Relaxed structures: Rb2VMnF6

In Rb2VMnF6, every Rb atom was replaced by K or Cs. Each began in the structure of Rb2VMnF6, and the atoms and the lattice relaxed within its symmetry.

Rb2VMnF6 (Fm-3m), spin-polarized, relaxed in LAK (VASP):
{"group": "Fm-3m", "cell": {"a": 8.427}, "sites": [["F", "24e", 0, 0, 0.2511], ["Mn", "4a", 0, 0, 0], ["Rb", "8c", 0.25, 0.25, 0.25], ["V", "4b", 0, 0, 0.5]]}

K2VMnF6 (Fm-3m), spin-polarized, relaxed in PBEsol (GPAW):
{"group": "Fm-3m", "cell": {"a": 8.282}, "sites": [["F", "24e", 0, 0, 0.2533], ["K", "8c", 0.25, 0.25, 0.25], ["Mn", "4a", 0, 0, 0], ["V", "4b", 0, 0, 0.5]]}

K2VMnF6 (Fm-3m), spin-polarized, relaxed in r2SCAN (our DFT code):
{"group": "Fm-3m", "cell": {"a": 8.295}, "sites": [["F", "24e", 0, 0, 0.2518], ["K", "8c", 0.25, 0.25, 0.25], ["Mn", "4a", 0, 0, 0], ["V", "4b", 0, 0, 0.5]]}

K2VMnF6 (Fm-3m), spin-polarized, relaxed in PBEsol+U (our DFT code):
{"group": "Fm-3m", "cell": {"a": 8.341}, "sites": [["F", "24e", 0, 0, 0.2519], ["K", "8c", 0.25, 0.25, 0.25], ["Mn", "4a", 0, 0, 0], ["V", "4b", 0, 0, 0.5]]}

K2VMnF6 (Fm-3m), spin-polarized, relaxed in LAK (VASP):
{"group": "Fm-3m", "cell": {"a": 8.316}, "sites": [["F", "24e", 0, 0, 0.251], ["K", "8c", 0.25, 0.25, 0.25], ["Mn", "4a", 0, 0, 0], ["V", "4b", 0, 0, 0.5]]}

Cs2VMnF6 (Fm-3m), spin-polarized, relaxed in PBEsol (GPAW):
{"group": "Fm-3m", "cell": {"a": 8.532}, "sites": [["Cs", "8c", 0.25, 0.25, 0.25], ["F", "24e", 0, 0, 0.2539], ["Mn", "4a", 0, 0, 0], ["V", "4b", 0, 0, 0.5]]}

Cs2VMnF6 (Fm-3m), spin-polarized, relaxed in r2SCAN (our DFT code):
{"group": "Fm-3m", "cell": {"a": 8.584}, "sites": [["Cs", "8c", 0.25, 0.25, 0.25], ["F", "24e", 0, 0, 0.2521], ["Mn", "4a", 0, 0, 0], ["V", "4b", 0, 0, 0.5]]}

Cs2VMnF6 (Fm-3m), spin-polarized, relaxed in PBEsol+U (our DFT code):
{"group": "Fm-3m", "cell": {"a": 8.585}, "sites": [["Cs", "8c", 0.25, 0.25, 0.25], ["F", "24e", 0, 0, 0.2522], ["Mn", "4a", 0, 0, 0], ["V", "4b", 0, 0, 0.5]]}

Cs2VMnF6 (Fm-3m), spin-polarized, relaxed in LAK (VASP):
{"group": "Fm-3m", "cell": {"a": 8.638}, "sites": [["Cs", "8c", 0.25, 0.25, 0.25], ["F", "24e", 0, 0, 0.2514], ["Mn", "4a", 0, 0, 0], ["V", "4b", 0, 0, 0.5]]}

Cs2VMnF6 (Fm-3m), held on the lattice of Rb2VMnF6, spin-polarized, relaxed in HSE06 (our DFT code):
{"group": "Fm-3m", "cell": {"a": 8.457}, "sites": [["Cs", "8c", 0.25, 0.25, 0.25], ["F", "24e", 0, 0, 0.252], ["Mn", "4a", 0, 0, 0], ["V", "4b", 0, 0, 0.5]]}

Cs2VMnF6 (Fm-3m), held on the lattice of Rb2VMnF6, spin-polarized, relaxed in PBEsol (GPAW):
{"group": "Fm-3m", "cell": {"a": 8.37}, "sites": [["Cs", "8c", 0.25, 0.25, 0.25], ["F", "24e", 0, 0, 0.2538], ["Mn", "4a", 0, 0, 0], ["V", "4b", 0, 0, 0.5]]}

Cs2VMnF6 (Fm-3m), held on the lattice of Rb2VMnF6, spin-polarized, relaxed in r2SCAN (our DFT code):
{"group": "Fm-3m", "cell": {"a": 8.396}, "sites": [["Cs", "8c", 0.25, 0.25, 0.25], ["F", "24e", 0, 0, 0.252], ["Mn", "4a", 0, 0, 0], ["V", "4b", 0, 0, 0.5]]}

Cs2VMnF6 (Fm-3m), held on the lattice of Rb2VMnF6, spin-polarized, relaxed in PBEsol+U (our DFT code):
{"group": "Fm-3m", "cell": {"a": 8.426}, "sites": [["Cs", "8c", 0.25, 0.25, 0.25], ["F", "24e", 0, 0, 0.2521], ["Mn", "4a", 0, 0, 0], ["V", "4b", 0, 0, 0.5]]}

Cs2VMnF6 (Fm-3m), held on the lattice of Rb2VMnF6, spin-polarized, relaxed in LAK (VASP):
{"group": "Fm-3m", "cell": {"a": 8.426}, "sites": [["Cs", "8c", 0.25, 0.25, 0.25], ["F", "24e", 0, 0, 0.2512], ["Mn", "4a", 0, 0, 0], ["V", "4b", 0, 0, 0.5]]}
